Relaxed structures: TiO2

Biaxial strain was applied to TiO2 in the (001) plane. Positive strain is tensile. The atoms and the rest of the lattice relaxed, so that the only stress is the imposed one.

TiO2 (C2/m), +0.8% biaxial strain in the (001) plane, relaxed in PBEsol (Quantum ESPRESSO):
{"group": "C2/m", "cell": {"a": 12.263, "b": 3.763, "c": 6.501, "beta": 107.12}, "sites": [["O", "4i", 0.0579, 0, 0.3683], ["O", "4i", 0.1351, 0, 0.0039], ["O", "4i", 0.1383, 0.5, 0.7039], ["O", "4i", 0.2368, 0.5, 0.3489], ["Ti", "4i", 0.1007, 0, 0.7069], ["Ti", "4i", 0.1965, 0, 0.286]]}

TiO2 (C2/m), +1.6% biaxial strain in the (001) plane, relaxed in PBEsol (Quantum ESPRESSO):
{"group": "C2/m", "cell": {"a": 12.361, "b": 3.793, "c": 6.47, "beta": 107.27}, "sites": [["O", "4i", 0.0575, 0, 0.3668], ["O", "4i", 0.1363, 0, 0.0042], ["O", "4i", 0.1384, 0.5, 0.7028], ["O", "4i", 0.2374, 0.5, 0.3492], ["Ti", "4i", 0.1004, 0, 0.7053], ["Ti", "4i", 0.1979, 0, 0.2878]]}

TiO2 (C2/m), +2.4% biaxial strain in the (001) plane, relaxed in PBEsol (Quantum ESPRESSO):
{"group": "C2/m", "cell": {"a": 12.458, "b": 3.823, "c": 6.439, "beta": 107.42}, "sites": [["O", "4i", 0.0572, 0, 0.3656], ["O", "4i", 0.1373, 0, 0.0045], ["O", "4i", 0.1386, 0.5, 0.7019], ["O", "4i", 0.2381, 0.5, 0.3495], ["Ti", "4i", 0.0998, 0, 0.7036], ["Ti", "4i", 0.1996, 0, 0.2894]]}

TiO2 (C2/m), +2.4% biaxial strain in the (001) plane, other dimensions held, relaxed in PBEsol (Quantum ESPRESSO):
{"group": "C2/m", "cell": {"a": 12.458, "b": 3.823, "c": 6.548, "beta": 107.34}, "sites": [["O", "4i", 0.0571, 0, 0.367], ["O", "4i", 0.1376, 0, 0.0044], ["O", "4i", 0.1392, 0.5, 0.7031], ["O", "4i", 0.2379, 0.5, 0.3491], ["Ti", "4i", 0.1004, 0, 0.7058], ["Ti", "4i", 0.1979, 0, 0.2864]]}
